Relaxed structures: YTaN2O

Films of YTaN2O were cut with (010) or (110) faces. Each has the bulk's composition, and bare surfaces. Indices refer to the conventional cell of the ordered crystal (Pmc21). The in-plane lattice was held at the bulk's, and all atoms relaxed.

YTaN2O (Pmc21), relaxed in HSE06:
{"group": "Pmc2_1", "cell": {"a": 7.846, "b": 5.493, "c": 5.677}, "sites": [["N", "2a", 0, 0.3535, 0.6009], ["N", "2b", 0.5, 0.1675, 0.5325], ["N", "4c", 0.202, 0.0573, 0.2545], ["O", "4c", 0.2992, 0.4388, 0.878], ["Ta", "4c", 0.2442, 0.2359, 0.5474], ["Y", "2a", 0, 0.2488, 0.0005], ["Y", "2b", 0.5, 0.2479, 0.1077]]}

The (010) surface of YTaN2O (Pmc21), 10.9 Å film, relaxed in HSE06:
40
Lattice="5.6765 0 0 0 7.8458 0 0 0 23.2503" pbc="T T F"
O 3.434 2.028 6.656
O 3.434 5.818 6.656
N 5.623 0 6.919
Y 2.224 0 7.185
N 5.584 3.923 7.512
Ta 5.12 1.893 7.564
Y 2.24 3.923 7.592
Ta 5.12 5.953 7.564
N 1.437 1.699 8.544
N 1.437 6.147 8.544
N 4.37 1.675 9.28
N 4.37 6.171 9.28
N 2.764 3.923 9.796
Ta 2.502 1.922 10.119
Ta 2.502 5.924 10.119
Y 0.003 0 10.239
Y 5.048 3.923 10.36
N 2.343 0 10.808
O 0.868 2.412 11.305
O 0.868 5.434 11.305
O 3.706 2.412 11.945
O 3.706 5.434 11.945
N 5.181 0 12.443
Y 2.21 3.923 12.89
Y 2.842 0 13.012
Ta 5.34 1.922 13.131
Ta 5.34 5.924 13.131
N 5.603 3.923 13.454
N 1.531 1.675 13.97
N 1.531 6.171 13.97
N 4.275 1.699 14.706
N 4.275 6.147 14.706
Ta 2.282 1.893 15.687
N 2.745 3.923 15.739
Y 5.078 3.923 15.658
Ta 2.282 5.953 15.687
Y 5.062 0 16.066
N 2.785 0 16.332
O 0.596 2.028 16.594
O 0.596 5.818 16.594

The (010) surface of YTaN2O (Pmc21), 10.9 Å film, relaxed in PBEsol:
40
Lattice="5.6714 0 0 0 7.8285 0 0 0 23.2503" pbc="T T F"
O 3.418 2.028 6.682
O 3.418 5.801 6.682
N 5.621 0 6.925
Y 2.221 0 7.209
Ta 5.117 1.886 7.579
Y 2.231 3.914 7.618
N 5.569 3.914 7.556
Ta 5.117 5.942 7.579
N 1.43 1.692 8.558
N 1.43 6.137 8.558
N 4.372 1.667 9.304
N 4.372 6.162 9.304
N 2.769 3.914 9.8
Ta 2.508 1.918 10.144
Ta 2.508 5.91 10.144
Y 0.027 0 10.229
Y 5.049 3.914 10.327
N 2.345 0 10.831
O 0.857 2.413 11.301
O 0.857 5.416 11.301
O 3.692 2.413 11.949
O 3.692 5.416 11.949
N 5.181 0 12.42
Y 2.213 3.914 12.924
Y 2.863 0 13.021
Ta 5.343 1.918 13.107
Ta 5.343 5.91 13.107
N 5.605 3.914 13.451
N 1.536 1.667 13.946
N 1.536 6.162 13.946
N 4.266 1.692 14.692
N 4.266 6.137 14.692
Y 5.067 3.914 15.633
Ta 2.281 1.886 15.671
N 2.733 3.914 15.694
Ta 2.281 5.942 15.671
Y 5.057 0 16.041
N 2.785 0 16.325
O 0.582 2.028 16.568
O 0.582 5.801 16.568

The (010) surface of YTaN2O (Pmc21), 10.9 Å film, relaxed in r2SCAN:
40
Lattice="5.6932 0 0 0 7.8637 0 0 0 23.2503" pbc="T T F"
O 3.443 2.037 6.649
O 3.443 5.827 6.649
N 5.634 0 6.904
Y 2.23 0 7.166
N 5.597 3.932 7.511
Ta 5.135 1.897 7.558
Y 2.247 3.932 7.58
Ta 5.135 5.966 7.558
N 1.441 1.697 8.538
N 1.441 6.167 8.538
N 4.383 1.677 9.278
N 4.383 6.186 9.278
N 2.77 3.932 9.791
Ta 2.51 1.925 10.114
Ta 2.51 5.939 10.114
Y 0.008 0 10.239
Y 5.06 3.932 10.362
N 2.354 0 10.807
O 0.873 2.418 11.303
O 0.873 5.446 11.303
O 3.719 2.418 11.947
O 3.719 5.446 11.947
N 5.201 0 12.443
Y 2.214 3.932 12.888
Y 2.855 0 13.012
Ta 5.357 1.925 13.136
Ta 5.357 5.939 13.136
N 5.617 3.932 13.459
N 1.536 1.677 13.973
N 1.536 6.186 13.973
N 4.287 1.697 14.713
N 4.287 6.167 14.713
Ta 2.289 1.897 15.693
N 2.75 3.932 15.74
Y 5.093 3.932 15.671
Ta 2.289 5.966 15.693
Y 5.077 0 16.084
N 2.787 0 16.346
O 0.596 2.037 16.602
O 0.596 5.827 16.602

The (010) surface of YTaN2O (Pmc21), 10.9 Å film, relaxed in r2SCAN+rVV10:
40
Lattice="5.6776 0 0 0 7.8453 0 0 0 23.2503" pbc="T T F"
O 3.427 2.035 6.658
O 3.427 5.811 6.658
N 5.617 0 6.904
Y 2.232 0 7.176
N 5.577 3.923 7.529
Ta 5.124 1.891 7.565
Y 2.246 3.923 7.586
Ta 5.124 5.954 7.565
N 1.431 1.689 8.548
N 1.431 6.156 8.548
N 4.37 1.67 9.283
N 4.37 6.176 9.283
N 2.763 3.923 9.795
Ta 2.505 1.92 10.124
Ta 2.505 5.925 10.124
Y 0.014 0 10.237
Y 5.056 3.923 10.348
N 2.35 0 10.815
O 0.865 2.411 11.305
O 0.865 5.434 11.305
O 3.704 2.411 11.945
O 3.704 5.434 11.945
N 5.189 0 12.435
Y 2.217 3.923 12.902
Y 2.853 0 13.014
Ta 5.344 1.92 13.126
Ta 5.344 5.925 13.126
N 5.602 3.923 13.456
N 1.531 1.67 13.968
N 1.531 6.176 13.968
N 4.27 1.689 14.702
N 4.27 6.156 14.702
Ta 2.285 1.891 15.686
N 2.739 3.923 15.721
Y 5.085 3.923 15.664
Ta 2.285 5.954 15.686
Y 5.071 0 16.075
N 2.779 0 16.347
O 0.589 2.035 16.592
O 0.589 5.811 16.592

The (110) surface of YTaN2O (Pmc21), 9.0 Å film, relaxed in HSE06:
40
Lattice="9.5767 0 0 0 5.6765 0 0 0 21.8043" pbc="T T F"
N 3.823 3.882 6.812
N 7.442 4.883 6.927
Ta 5.481 5.079 6.934
N 5.337 1.218 7.509
O 0.421 0.74 7.564
Y 7.536 2.707 7.674
Y 2.004 4.878 7.834
O 0.076 3.578 8.059
Ta 4.291 2.67 8.412
N 5.608 4.074 8.529
Ta 8.712 5.393 8.547
O 3.11 0.673 9.154
N 7.926 1.336 9.439
O 2.733 3.405 9.477
Y 0.713 2.178 9.809
Y 5.797 0.049 10.03
N 7.687 4.231 9.958
N 0.663 5.395 10.014
N 5.361 2.245 10.239
Ta 7.246 2.674 10.91
Ta 2.481 5.512 10.894
N 4.366 5.083 11.566
N 2.04 1.393 11.846
N 9.064 2.556 11.79
Y 3.929 2.887 11.774
Y 9.014 5.016 11.995
O 6.994 0.567 12.327
N 1.8 4.175 12.365
O 6.616 3.512 12.65
N 4.119 1.235 13.275
Ta 1.014 2.555 13.257
Ta 5.436 5.508 13.392
O 0.074 0.74 13.745
Y 7.723 2.04 13.97
Y 2.19 5.546 14.131
O 9.305 3.579 14.241
N 4.39 4.056 14.295
N 2.285 2.044 14.878
Ta 4.246 2.241 14.871
N 5.903 1.044 14.992

The (110) surface of YTaN2O (Pmc21), 9.0 Å film, relaxed in PBEsol:
40
Lattice="9.5511 0 0 0 5.6714 0 0 0 21.8043" pbc="T T F"
N 3.784 3.861 6.831
N 7.406 4.874 6.939
Ta 5.449 5.074 6.956
N 5.335 1.224 7.538
O 0.424 0.747 7.563
Y 7.463 2.717 7.74
Y 1.973 4.865 7.845
O 0.071 3.565 8.074
Ta 4.244 2.656 8.417
Ta 8.674 5.39 8.54
N 5.565 4.078 8.561
O 3.089 0.71 9.137
N 7.902 1.326 9.469
O 2.708 3.419 9.514
Y 0.701 2.168 9.818
N 7.66 4.209 9.938
Y 5.796 0.052 10.041
N 0.653 5.392 10.009
N 5.342 2.249 10.239
Ta 7.221 2.66 10.934
Ta 2.479 5.496 10.871
N 4.359 5.085 11.565
N 9.047 2.556 11.796
Y 3.904 2.888 11.764
N 2.04 1.373 11.867
Y 9 5.003 11.986
O 6.992 0.583 12.29
N 1.798 4.162 12.335
O 6.612 3.545 12.667
N 4.135 1.242 13.244
Ta 1.027 2.554 13.264
Ta 5.456 5.491 13.387
O 0.078 0.729 13.731
Y 7.728 2.029 13.96
Y 2.237 5.552 14.065
O 9.276 3.582 14.241
N 4.366 4.06 14.267
Ta 4.251 2.238 14.848
N 2.294 2.038 14.865
N 5.916 1.025 14.973

The (110) surface of YTaN2O (Pmc21), 9.0 Å film, relaxed in r2SCAN:
40
Lattice="9.598 0 0 0 5.6932 0 0 0 21.8043" pbc="T T F"
N 3.829 3.894 6.8
N 7.467 4.907 6.922
Ta 5.495 5.092 6.922
N 5.343 1.216 7.502
O 0.43 0.764 7.582
Y 7.567 2.71 7.648
Y 2.012 4.894 7.828
O 0.083 3.591 8.046
Ta 4.302 2.674 8.406
N 5.623 4.084 8.519
Ta 8.729 5.408 8.549
O 3.12 0.671 9.159
N 7.937 1.345 9.426
O 2.742 3.411 9.478
Y 0.728 2.174 9.788
Y 5.802 0.049 10.027
N 7.705 4.248 9.955
N 0.661 5.406 10.025
N 5.37 2.253 10.234
Ta 7.27 2.678 10.899
Ta 2.478 5.525 10.905
N 4.378 5.099 11.57
N 2.043 1.401 11.849
N 9.087 2.56 11.779
Y 3.946 2.896 11.777
Y 9.02 5.02 12.016
O 7.006 0.565 12.327
N 1.811 4.191 12.379
O 6.628 3.518 12.646
N 4.125 1.238 13.286
Ta 1.019 2.562 13.255
Ta 5.446 5.521 13.399
O 0.067 0.744 13.758
Y 7.736 2.047 13.977
O 9.318 3.611 14.223
Y 2.181 5.557 14.156
N 4.406 4.063 14.302
N 2.282 2.061 14.883
Ta 4.253 2.245 14.882
N 5.919 1.048 15.004

The (110) surface of YTaN2O (Pmc21), 9.0 Å film, relaxed in r2SCAN+rVV10:
40
Lattice="9.5751 0 0 0 5.6776 0 0 0 21.8043" pbc="T T F"
N 3.814 3.877 6.808
N 7.453 4.886 6.922
Ta 5.485 5.072 6.927
N 5.342 1.21 7.514
O 0.423 0.771 7.579
Y 7.551 2.689 7.648
Y 2.005 4.888 7.83
O 0.088 3.58 8.05
Ta 4.286 2.661 8.413
N 5.613 4.067 8.523
Ta 8.708 5.39 8.554
O 3.117 0.685 9.154
N 7.92 1.342 9.434
O 2.735 3.416 9.492
Y 0.726 2.176 9.795
Y 5.791 0.048 10.025
N 7.688 4.237 9.96
N 0.661 5.392 10.017
N 5.355 2.248 10.239
Ta 7.248 2.667 10.904
Ta 2.477 5.506 10.901
N 4.37 5.086 11.565
N 2.037 1.398 11.845
N 9.064 2.553 11.787
Y 3.933 2.887 11.779
Y 8.999 5.015 12.009
O 6.99 0.577 12.312
N 1.805 4.181 12.37
O 6.608 3.524 12.65
N 4.112 1.228 13.281
Ta 1.016 2.551 13.251
Ta 5.439 5.499 13.391
O 0.062 0.741 13.754
Y 7.719 2.049 13.974
O 9.302 3.61 14.225
Y 2.173 5.528 14.156
N 4.383 4.049 14.29
N 2.272 2.048 14.883
Ta 4.24 2.234 14.877
N 5.91 1.038 14.996
